Relaxed structures: ScIn3Te4

Films of ScIn3Te4 with (100) faces were cut to different thicknesses. Each has the bulk's composition, and bare surfaces. The in-plane lattice was held at the bulk's, and all atoms relaxed.

The (100) surface of ScIn3Te4 (I-42m), 4.1 Å film, relaxed in LDA (GPAW):
8
Lattice="8.2169 0 0 0 6.8964 0 0 0 16.0973" pbc="T T F"
Te 5.767 1.688 6.631
Te 2.45 5.208 6.631
In 0 0 8.049
Sc 4.108 0 8.049
In 0 3.448 8.049
In 4.108 3.448 8.049
Te 2.45 1.688 9.466
Te 5.767 5.208 9.466

The (100) surface of ScIn3Te4 (I-42m), 8.3 Å film, relaxed in LDA (GPAW):
16
Lattice="8.2169 0 0 0 6.8964 0 0 0 20.2252" pbc="T T F"
Te 5.775 1.664 6.54
Te 2.442 5.232 6.54
In 4.108 3.448 7.823
Sc 4.108 0 7.956
In 0 0 8.319
In 0 3.448 8.264
Te 2.6 1.747 9.504
Te 5.617 5.15 9.504
Te 6.709 1.701 10.721
Te 1.508 5.195 10.721
In 4.108 3.448 11.906
In 4.108 0 11.961
Sc 0 3.448 12.269
In 0 0 12.402
Te 1.667 1.784 13.685
Te 6.55 5.112 13.685

The (100) surface of ScIn3Te4 (I-42m), 12.4 Å film, relaxed in LDA (GPAW):
24
Lattice="8.2169 0 0 0 6.8964 0 0 0 24.3532" pbc="T T F"
Te 5.725 1.663 6.556
Te 2.492 5.233 6.556
In 4.108 3.448 7.907
Sc 4.108 0 8.028
In 0 0 8.249
In 0 3.448 8.214
Te 2.577 1.743 9.558
Te 5.64 5.153 9.558
Te 6.668 1.73 10.642
Te 1.549 5.166 10.642
In 0 0 12.177
In 4.108 0 12.177
Sc 0 3.448 12.177
In 4.108 3.448 12.177
Te 1.549 1.73 13.712
Te 6.668 5.166 13.712
Te 5.64 1.743 14.795
Te 2.577 5.153 14.795
In 0 0 16.104
In 0 3.448 16.139
Sc 4.108 0 16.325
In 4.108 3.448 16.446
Te 2.492 1.663 17.797
Te 5.725 5.233 17.797
